Relaxed structures: ScCd3

One point defect at a time was put into ScCd3: Cd vacancy; Cd interstitial. The perfect cell has 24 atoms. Its lattice was held, and the atoms relaxed.

A neutral Cd vacancy in ScCd3 (P63/mmc), 24-atom cell, relaxed in r2SCAN (VASP):
23
Lattice="6.3505 0 4.8432 -3.1753 5.4997 4.8432 -3.1753 -5.4997 4.8432" pbc="T T T"
Cd -1.521 -0.903 3.642
Cd 0.011 1.846 3.615
Cd 1.543 -0.918 3.65
Cd -1.584 -4.57 6.043
Cd 1.538 0.861 6.046
Cd 4.759 0.924 6.033
Sc -3.145 -1.825 6.051
Sc 3.145 -1.825 6.057
Cd -1.538 0.861 6.062
Cd -3.159 3.659 6.051
Sc 0 3.683 6.054
Sc -0.013 -3.654 8.437
Cd 3.175 -3.639 8.476
Cd -4.776 -0.921 8.468
Cd -1.543 -0.918 8.458
Cd 1.521 -0.903 8.466
Sc -3.162 1.846 8.514
Cd -0.011 1.846 8.493
Sc 3.175 1.789 8.476
Cd 1.601 4.579 8.483
Cd -0.016 -1.84 10.9
Cd -1.591 0.93 10.908
Cd 1.591 0.924 10.918

A neutral Cd vacancy in ScCd3 (P63/mmc), 24-atom cell, relaxed in PBEsol (VASP):
23
Lattice="6.277 0 4.7952 -3.1385 5.436 4.7952 -3.1385 -5.436 4.7952" pbc="T T T"
Cd -1.51 -0.893 3.604
Cd 1.53 -0.906 3.612
Cd 0.008 1.822 3.579
Cd -1.568 -4.524 5.981
Sc -3.103 -1.807 5.992
Sc 3.103 -1.807 5.996
Cd -1.525 0.858 6.003
Cd 1.525 0.858 5.985
Cd 4.699 0.914 5.97
Cd -3.128 3.616 5.991
Sc 0 3.637 5.994
Sc -0.015 -3.607 8.349
Cd 3.138 -3.597 8.392
Cd -4.717 -0.911 8.383
Cd -1.53 -0.906 8.376
Cd 1.51 -0.893 8.384
Sc -3.123 1.829 8.435
Cd -0.008 1.822 8.409
Sc 3.138 1.772 8.392
Cd 1.579 4.525 8.4
Cd -0.011 -1.82 10.792
Cd -1.57 0.913 10.803
Cd 1.578 0.914 10.813

A neutral Cd interstitial in ScCd3 (P63/mmc), 24-atom cell, relaxed in r2SCAN (VASP):
{"group": "R-3", "cell": {"a": 10.999, "c": 14.53}, "sites": [["Cd", "3b", 0, 0, 0.5], ["Cd", "18f", 0.0049, 0.8026, 0.3939], ["Cd", "18f", 0.0085, 0.8429, 0.7526], ["Cd", "18f", 0.0091, 0.1684, 0.9184], ["Sc", "18f", 0.0097, 0.6895, 0.5734]]}

A neutral Cd interstitial in ScCd3 (P63/mmc), 24-atom cell, relaxed in PBEsol (VASP):
{"group": "R-3", "cell": {"a": 10.872, "c": 14.386}, "sites": [["Cd", "3b", 0, 0, 0.5], ["Cd", "18f", 0.0053, 0.8025, 0.3934], ["Cd", "18f", 0.0086, 0.8432, 0.7529], ["Cd", "18f", 0.0094, 0.1687, 0.9185], ["Sc", "18f", 0.0101, 0.6905, 0.5732]]}
